Relaxed structures: AgInSe2

The amount of Sc in AgInSe2 was varied, by putting it in place of one Ag atom in cells of 28 and 16 atoms. In each cell the atoms and the lattice relaxed.

AgInSe2 (R-3m), relaxed in LDA (CP2K):
{"group": "R-3m", "cell": {"a": 3.917, "c": 19.145}, "sites": [["Ag", "3a", 0, 0, 0], ["In", "3b", 0, 0, 0.5], ["Se", "6c", 0, 0, 0.251]]}

Sc substituting for Ag in AgInSe2 (R-3m), 14.3% Sc, relaxed in PBEsol (our DFT code):
{"group": "R-3", "cell": {"a": 10.455, "c": 19.438}, "sites": [["Ag", "18f", 0.0446, 0.8074, 0.6658], ["In", "3b", 0, 0, 0.5], ["In", "18f", 0.0554, 0.8166, 0.1665], ["Sc", "3a", 0, 0, 0], ["Se", "6c", 0, 0, 0.2513], ["Se", "18f", 0.046, 0.8078, 0.4166], ["Se", "18f", 0.0522, 0.8172, 0.9192]]}

Sc substituting for Ag in AgInSe2 (R-3m), 14.3% Sc, relaxed in r2SCAN (our DFT code):
{"group": "R-3", "cell": {"a": 10.554, "c": 19.77}, "sites": [["Ag", "18f", 0.0435, 0.8083, 0.6659], ["In", "3b", 0, 0, 0.5], ["In", "18f", 0.0557, 0.8172, 0.1658], ["Sc", "3a", 0, 0, 0], ["Se", "6c", 0, 0, 0.2484], ["Se", "18f", 0.0468, 0.8081, 0.4193], ["Se", "18f", 0.0517, 0.8188, 0.918]]}

Sc substituting for Ag in AgInSe2 (R-3m), 14.3% Sc, relaxed in LDA (CP2K):
{"group": "R-3", "cell": {"a": 10.385, "c": 19.268}, "sites": [["Ag", "18f", 0.0446, 0.2375, 0.6659], ["In", "3b", 0, 0, 0.5], ["In", "18f", 0.055, 0.2387, 0.1665], ["Sc", "3a", 0, 0, 0], ["Se", "6c", 0, 0, 0.2517], ["Se", "18f", 0.0461, 0.2382, 0.4161], ["Se", "18f", 0.052, 0.2352, 0.9194]]}

Sc substituting for Ag in AgInSe2 (R-3m), 25% Sc, relaxed in PBEsol (our DFT code):
{"group": "R-3m", "cell": {"a": 7.935, "c": 19.512}, "sites": [["Ag", "9e", 0, 0.5, 0], ["In", "3b", 0, 0, 0.5], ["In", "9d", 0, 0.5, 0.5], ["Sc", "3a", 0, 0, 0], ["Se", "6c", 0, 0, 0.2506], ["Se", "18h", 0.0095, 0.5047, 0.7471]]}

Sc substituting for Ag in AgInSe2 (R-3m), 25% Sc, relaxed in r2SCAN (our DFT code):
{"group": "R-3m", "cell": {"a": 8.046, "c": 19.75}, "sites": [["Ag", "9e", 0, 0.5, 0], ["In", "3b", 0, 0, 0.5], ["In", "9d", 0, 0.5, 0.5], ["Sc", "3a", 0, 0, 0], ["Se", "6c", 0, 0, 0.2466], ["Se", "18h", 0.0158, 0.5079, 0.7484]]}

Sc substituting for Ag in AgInSe2 (R-3m), 25% Sc, relaxed in LDA (CP2K):
{"group": "R-3m", "cell": {"a": 7.875, "c": 19.35}, "sites": [["Ag", "9e", 0, 0.5, 0], ["In", "3b", 0, 0, 0.5], ["In", "9d", 0, 0.5, 0.5], ["Sc", "3a", 0, 0, 0], ["Se", "6c", 0, 0, 0.2513], ["Se", "18h", 0.0083, 0.5042, 0.7469]]}
